Relaxed structures: MoS2

One point defect at a time was put into MoS2: S vacancy; Mo vacancy; S interstitial. The perfect cell has 24 atoms. Its lattice was held, and the atoms relaxed.

A neutral S interstitial in MoS2 (P63/mmc), 24-atom cell, relaxed in PBE+D3(BJ) (VASP):
25
Lattice="6.2959 0 0 -3.148 5.4524 0 0 0 12.0706" pbc="T T T"
S -0.797 2.269 1.208
S 2.38 2.274 1.207
S -2.361 5.012 1.209
S 0.796 5.029 1.208
Mo 0.794 1.402 2.737
Mo -0.756 4.085 2.726
Mo 2.343 4.084 2.737
Mo 3.94 1.374 2.787
S -2.338 4.998 4.177
S -0.767 2.295 4.333
S 2.356 2.288 4.346
S 0.789 4.989 4.333
S -0.008 0.018 6.043
S 0.763 3.208 7.746
S 2.331 0.507 7.76
S 3.886 3.201 7.76
S 5.456 0.499 7.914
Mo -0.821 4.122 9.306
Mo 0.776 1.412 9.354
Mo 3.875 1.411 9.368
Mo 2.325 4.095 9.354
S 2.322 0.467 10.884
S 5.481 0.484 10.883
S 0.74 3.221 10.884
S 3.916 3.228 10.884
